Relaxed structures: ZnSe

One point defect at a time was put into ZnSe: Zn-on-Se antisite; C interstitial. The perfect cell has 36 atoms. Its lattice was held, and the atoms relaxed.

A neutral Zn-on-Se antisite in ZnSe (P63mc), 36-atom cell, relaxed in PBE (Quantum ESPRESSO):
{"group": "R3m", "cell": {"a": 12.131, "c": 19.923}, "sites": [["Se", "3a", 0, 0, 0.403], ["Se", "3a", 0, 0, 0.7367], ["Se", "9b", 0.1092, 0.5546, 0.5701], ["Se", "9b", 0.1109, 0.2218, 0.5693], ["Se", "9b", 0.1111, 0.2222, 0.2364], ["Se", "18c", 0.0012, 0.3341, 0.4027], ["Zn", "3a", 0, 0, 0.0698], ["Zn", "3a", 0, 0, 0.2785], ["Zn", "3a", 0, 0, 0.6118], ["Zn", "3a", 0, 0, 0.9388], ["Zn", "9b", 0.1061, 0.553, 0.7783], ["Zn", "9b", 0.111, 0.2221, 0.7783], ["Zn", "9b", 0.111, 0.2221, 0.4446], ["Zn", "18c", 0.0015, 0.3343, 0.2783]]}

A neutral C interstitial in ZnSe (P63mc), 36-atom cell, relaxed in PBE (Quantum ESPRESSO):
37
Lattice="0 7.0036 6.641 -6.0653 3.5018 -6.641 -6.0653 -3.5018 6.641" pbc="T T T"
Se -6.044 5.801 -4.145
C -7.465 2.573 -3.651
Se -2.024 1.255 -0.863
Se -6.095 8.213 -0.86
Se -10.073 1.213 -0.838
Se -8.079 4.717 -0.76
Se -4.088 4.699 -0.792
Se -6.016 1.16 -0.692
Zn -8.029 2.392 0.044
Zn -4.033 2.374 0.091
Zn -6.097 5.913 0.101
Se -10.006 -1.079 2.46
Se -6.15 -1.115 2.477
Se -3.926 2.236 2.54
Se -8.043 2.409 2.525
Se -10.178 5.76 2.51
Se -2.048 5.823 2.487
Se -6.031 5.993 2.558
Zn -4.115 4.61 3.193
Zn -6.031 1.222 3.338
Zn -8.029 4.764 3.319
Zn -1.894 0.943 3.393
Zn -10.05 1.23 3.359
Zn -5.925 8.455 3.513
Se -4.17 4.598 5.671
Se -6.09 1.167 5.821
Se -8.125 4.685 5.806
Zn -2.168 5.896 6.196
Zn -8.114 2.348 6.641
Zn -6.09 5.805 6.642
Zn -10.134 5.88 6.624
Zn -6.028 -1.159 6.671
Zn -4.067 2.32 6.663
Se -2.383 4.979 8.53
Zn -8.105 4.661 9.937
Zn -6.124 1.099 9.952
Zn -4.369 4.559 10.027
